Relaxed structures: Ga4Al3NAs6

In Ga4Al3NAs6, every Ga atom was replaced by B or In. Each began in the structure of Ga4Al3NAs6, and the atoms and the lattice relaxed within its symmetry.

Ga4Al3NAs6 (R3m), unstable to distortion according to a learned potential, relaxed in r2SCAN (VASP):
{"group": "R3m", "cell": {"a": 3.917, "c": 66.994}, "sites": [["Al", "3a", 0, 0, 0.5751], ["Al", "3a", 0, 0, 0.7106], ["Al", "3a", 0, 0, 0.8589], ["As", "3a", 0, 0, 0.0314], ["As", "3a", 0, 0, 0.1794], ["As", "3a", 0, 0, 0.4633], ["As", "3a", 0, 0, 0.6116], ["As", "3a", 0, 0, 0.7473], ["As", "3a", 0, 0, 0.8954], ["Ga", "3a", 0, 0, 0.1429], ["Ga", "3a", 0, 0, 0.2917], ["Ga", "3a", 0, 0, 0.4269], ["Ga", "3a", 0, 0, 0.9948], ["N", "3a", 0, 0, 0.3207]]}

Ga4Al3NAs6 (R3m), unstable to distortion according to a learned potential, relaxed in PBEsol (VASP):
{"group": "R3m", "cell": {"a": 3.914, "c": 67.038}, "sites": [["Al", "3a", 0, 0, 0.5752], ["Al", "3a", 0, 0, 0.7106], ["Al", "3a", 0, 0, 0.8589], ["As", "3a", 0, 0, 0.0312], ["As", "3a", 0, 0, 0.1792], ["As", "3a", 0, 0, 0.4633], ["As", "3a", 0, 0, 0.6117], ["As", "3a", 0, 0, 0.7473], ["As", "3a", 0, 0, 0.8954], ["Ga", "3a", 0, 0, 0.1428], ["Ga", "3a", 0, 0, 0.2919], ["Ga", "3a", 0, 0, 0.4269], ["Ga", "3a", 0, 0, 0.9947], ["N", "3a", 0, 0, 0.3208]]}

B4Al3NAs6 (R3m), unstable to distortion according to a learned potential, relaxed in PBEsol (VASP):
{"group": "R3m", "cell": {"a": 3.554, "c": 62.604}, "sites": [["Al", "3a", 0, 0, 0.144], ["Al", "3a", 0, 0, 0.2884], ["Al", "3a", 0, 0, 0.4207], ["As", "3a", 0, 0, 0.1057], ["As", "3a", 0, 0, 0.249], ["As", "3a", 0, 0, 0.3817], ["As", "3a", 0, 0, 0.5386], ["As", "3a", 0, 0, 0.8285], ["As", "3a", 0, 0, 0.9726], ["B", "3a", 0, 0, 0.0049], ["B", "3a", 0, 0, 0.5717], ["B", "3a", 0, 0, 0.7034], ["B", "3a", 0, 0, 0.8615], ["N", "3a", 0, 0, 0.6792]]}

In4Al3NAs6 (R3m), relaxed in PBEsol (VASP):
{"group": "R3m", "cell": {"a": 4.069, "c": 70.159}, "sites": [["Al", "3a", 0, 0, 0.5736], ["Al", "3a", 0, 0, 0.7102], ["Al", "3a", 0, 0, 0.8605], ["As", "3a", 0, 0, 0.0326], ["As", "3a", 0, 0, 0.1826], ["As", "3a", 0, 0, 0.4637], ["As", "3a", 0, 0, 0.6084], ["As", "3a", 0, 0, 0.7452], ["As", "3a", 0, 0, 0.8956], ["In", "3a", 0, 0, 0.1452], ["In", "3a", 0, 0, 0.2901], ["In", "3a", 0, 0, 0.4266], ["In", "3a", 0, 0, 0.9948], ["N", "3a", 0, 0, 0.3209]]}

In4Al3NAs6 (R3m), held on the lattice of Ga4Al3NAs6, relaxed in r2SCAN (VASP):
{"group": "R3m", "cell": {"a": 3.917, "c": 66.993}, "sites": [["Al", "3a", 0, 0, 0.1394], ["Al", "3a", 0, 0, 0.2904], ["Al", "3a", 0, 0, 0.4266], ["As", "3a", 0, 0, 0.1042], ["As", "3a", 0, 0, 0.2554], ["As", "3a", 0, 0, 0.3918], ["As", "3a", 0, 0, 0.5363], ["As", "3a", 0, 0, 0.8169], ["As", "3a", 0, 0, 0.9674], ["In", "3a", 0, 0, 0.0053], ["In", "3a", 0, 0, 0.5736], ["In", "3a", 0, 0, 0.7099], ["In", "3a", 0, 0, 0.8545], ["N", "3a", 0, 0, 0.6783]]}

In4Al3NAs6 (R3m), held on the lattice of Ga4Al3NAs6, relaxed in PBEsol (VASP):
{"group": "R3m", "cell": {"a": 3.914, "c": 67.037}, "sites": [["Al", "3a", 0, 0, 0.5735], ["Al", "3a", 0, 0, 0.7095], ["Al", "3a", 0, 0, 0.8606], ["As", "3a", 0, 0, 0.0324], ["As", "3a", 0, 0, 0.183], ["As", "3a", 0, 0, 0.4636], ["As", "3a", 0, 0, 0.6083], ["As", "3a", 0, 0, 0.7446], ["As", "3a", 0, 0, 0.8958], ["In", "3a", 0, 0, 0.1455], ["In", "3a", 0, 0, 0.2903], ["In", "3a", 0, 0, 0.4264], ["In", "3a", 0, 0, 0.9945], ["N", "3a", 0, 0, 0.3219]]}
